Relaxed structures: Cr3Si

In Cr3Si, one Cr atom in 24 was replaced by Ag, Cd or In. All runs used one cell of 32 atoms, in which the atoms and the lattice relaxed.

Ag substituting for Cr in Cr3Si (Pm-3n), 1 in 24, relaxed in r2SCAN:
{"group": "I-4m2", "cell": {"a": 8.99, "c": 9.078}, "sites": [["Ag", "2a", 0, 0, 0], ["Cr", "2b", 0, 0, 0.5], ["Cr", "2c", 0, 0.5, 0.25], ["Cr", "2d", 0, 0.5, 0.75], ["Cr", "4e", 0, 0, 0.267], ["Cr", "4f", 0, 0.5, 0.0005], ["Cr", "16j", 0.1253, 0.2501, 0.6248], ["Cr", "16j", 0.1262, 0.2534, 0.1282], ["Si", "8i", 0, 0.2517, 0.3772], ["Si", "8i", 0, 0.2532, 0.8729]]}

Ag substituting for Cr in Cr3Si (Pm-3n), 1 in 24, relaxed in PBEsol:
{"group": "I-4m2", "cell": {"a": 8.958, "c": 9.051}, "sites": [["Ag", "2a", 0, 0, 0], ["Cr", "2b", 0, 0, 0.5], ["Cr", "2c", 0, 0.5, 0.25], ["Cr", "2d", 0, 0.5, 0.75], ["Cr", "4e", 0, 0, 0.2671], ["Cr", "4f", 0, 0.5, 0.0005], ["Cr", "16j", 0.1254, 0.2503, 0.6246], ["Cr", "16j", 0.126, 0.2534, 0.1283], ["Si", "8i", 0, 0.2517, 0.3771], ["Si", "8i", 0, 0.2528, 0.8725]]}

Ag substituting for Cr in Cr3Si (Pm-3n), 1 in 24, relaxed in r2SCAN+rVV10:
{"group": "I-4m2", "cell": {"a": 8.972, "c": 9.059}, "sites": [["Ag", "2a", 0, 0, 0], ["Cr", "2b", 0, 0, 0.5], ["Cr", "2c", 0, 0.5, 0.25], ["Cr", "2d", 0, 0.5, 0.75], ["Cr", "4e", 0, 0, 0.2669], ["Cr", "4f", 0, 0.5, 0.0005], ["Cr", "16j", 0.1253, 0.2501, 0.6248], ["Cr", "16j", 0.1261, 0.2533, 0.1282], ["Si", "8i", 0, 0.2517, 0.3771], ["Si", "8i", 0, 0.2531, 0.8729]]}

Ag substituting for Cr in Cr3Si (Pm-3n), 1 in 24, relaxed in HSE06:
{"group": "I-4m2", "cell": {"a": 8.93, "c": 9.023}, "sites": [["Ag", "2a", 0, 0, 0], ["Cr", "2b", 0, 0, 0.5], ["Cr", "2c", 0, 0.5, 0.25], ["Cr", "2d", 0, 0.5, 0.75], ["Cr", "4e", 0, 0, 0.2676], ["Cr", "4f", 0, 0.5, 0.0007], ["Cr", "16j", 0.1246, 0.2496, 0.625], ["Cr", "16j", 0.1264, 0.2535, 0.1284], ["Si", "8i", 0, 0.2519, 0.3769], ["Si", "8i", 0, 0.2546, 0.874]]}

Cd substituting for Cr in Cr3Si (Pm-3n), 1 in 24, relaxed in r2SCAN:
{"group": "I-4m2", "cell": {"a": 9.011, "c": 9.088}, "sites": [["Cd", "2a", 0, 0, 0], ["Cr", "2b", 0, 0, 0.5], ["Cr", "2c", 0, 0.5, 0.25], ["Cr", "2d", 0, 0.5, 0.75], ["Cr", "4e", 0, 0, 0.2676], ["Cr", "4f", 0, 0.5, 0.0013], ["Cr", "16j", 0.1254, 0.2496, 0.6243], ["Cr", "16j", 0.1266, 0.2534, 0.1278], ["Si", "8i", 0, 0.2517, 0.3768], ["Si", "8i", 0, 0.2561, 0.8712]]}

Cd substituting for Cr in Cr3Si (Pm-3n), 1 in 24, relaxed in PBEsol:
{"group": "I-4m2", "cell": {"a": 8.978, "c": 9.062}, "sites": [["Cd", "2a", 0, 0, 0], ["Cr", "2b", 0, 0, 0.5], ["Cr", "2c", 0, 0.5, 0.25], ["Cr", "2d", 0, 0.5, 0.75], ["Cr", "4e", 0, 0, 0.2676], ["Cr", "4f", 0, 0.5, 0.0014], ["Cr", "16j", 0.1254, 0.2498, 0.6242], ["Cr", "16j", 0.1264, 0.2533, 0.1279], ["Si", "8i", 0, 0.2516, 0.3768], ["Si", "8i", 0, 0.2558, 0.8709]]}

Cd substituting for Cr in Cr3Si (Pm-3n), 1 in 24, relaxed in r2SCAN+rVV10:
{"group": "I-4m2", "cell": {"a": 8.992, "c": 9.07}, "sites": [["Cd", "2a", 0, 0, 0], ["Cr", "2b", 0, 0, 0.5], ["Cr", "2c", 0, 0.5, 0.25], ["Cr", "2d", 0, 0.5, 0.75], ["Cr", "4e", 0, 0, 0.2675], ["Cr", "4f", 0, 0.5, 0.0013], ["Cr", "16j", 0.1254, 0.2496, 0.6243], ["Cr", "16j", 0.1266, 0.2532, 0.1278], ["Si", "8i", 0, 0.2517, 0.3768], ["Si", "8i", 0, 0.2559, 0.8712]]}

Cd substituting for Cr in Cr3Si (Pm-3n), 1 in 24, relaxed in HSE06:
{"group": "I-4m2", "cell": {"a": 8.955, "c": 9.027}, "sites": [["Cd", "2a", 0, 0, 0], ["Cr", "2b", 0, 0, 0.5], ["Cr", "2c", 0, 0.5, 0.25], ["Cr", "2d", 0, 0.5, 0.75], ["Cr", "4e", 0, 0, 0.2684], ["Cr", "4f", 0, 0.5, 0.0013], ["Cr", "16j", 0.1251, 0.249, 0.6245], ["Cr", "16j", 0.1271, 0.2537, 0.1276], ["Si", "8i", 0, 0.2521, 0.3767], ["Si", "8i", 0, 0.2569, 0.8717]]}

In substituting for Cr in Cr3Si (Pm-3n), 1 in 24, relaxed in r2SCAN:
{"group": "I-4m2", "cell": {"a": 9.025, "c": 9.089}, "sites": [["Cr", "2b", 0, 0, 0.5], ["Cr", "2c", 0, 0.5, 0.25], ["Cr", "2d", 0, 0.5, 0.75], ["Cr", "4e", 0, 0, 0.2671], ["Cr", "4f", 0, 0.5, 0.0019], ["Cr", "16j", 0.1256, 0.2493, 0.6239], ["Cr", "16j", 0.1269, 0.2528, 0.1273], ["In", "2a", 0, 0, 0], ["Si", "8i", 0, 0.2517, 0.3762], ["Si", "8i", 0, 0.2583, 0.8698]]}

In substituting for Cr in Cr3Si (Pm-3n), 1 in 24, relaxed in PBEsol:
{"group": "I-4m2", "cell": {"a": 8.994, "c": 9.062}, "sites": [["Cr", "2b", 0, 0, 0.5], ["Cr", "2c", 0, 0.5, 0.25], ["Cr", "2d", 0, 0.5, 0.75], ["Cr", "4e", 0, 0, 0.2671], ["Cr", "4f", 0, 0.5, 0.002], ["Cr", "16j", 0.1255, 0.2494, 0.6238], ["Cr", "16j", 0.1267, 0.2528, 0.1274], ["In", "2a", 0, 0, 0], ["Si", "8i", 0, 0.2515, 0.3761], ["Si", "8i", 0, 0.2582, 0.8696]]}

In substituting for Cr in Cr3Si (Pm-3n), 1 in 24, relaxed in r2SCAN+rVV10:
{"group": "I-4m2", "cell": {"a": 9.007, "c": 9.07}, "sites": [["Cr", "2b", 0, 0, 0.5], ["Cr", "2c", 0, 0.5, 0.25], ["Cr", "2d", 0, 0.5, 0.75], ["Cr", "4e", 0, 0, 0.267], ["Cr", "4f", 0, 0.5, 0.0019], ["Cr", "16j", 0.1255, 0.2493, 0.6239], ["Cr", "16j", 0.1269, 0.2527, 0.1273], ["In", "2a", 0, 0, 0], ["Si", "8i", 0, 0.2517, 0.3762], ["Si", "8i", 0, 0.2581, 0.8699]]}

In substituting for Cr in Cr3Si (Pm-3n), 1 in 24, relaxed in HSE06:
{"group": "I-4m2", "cell": {"a": 8.969, "c": 9.023}, "sites": [["Cr", "2b", 0, 0, 0.5], ["Cr", "2c", 0, 0.5, 0.25], ["Cr", "2d", 0, 0.5, 0.75], ["Cr", "4e", 0, 0, 0.268], ["Cr", "4f", 0, 0.5, 0.0019], ["Cr", "16j", 0.1254, 0.2487, 0.6237], ["Cr", "16j", 0.1271, 0.253, 0.1269], ["In", "2a", 0, 0, 0], ["Si", "8i", 0, 0.2524, 0.3761], ["Si", "8i", 0, 0.259, 0.8696]]}
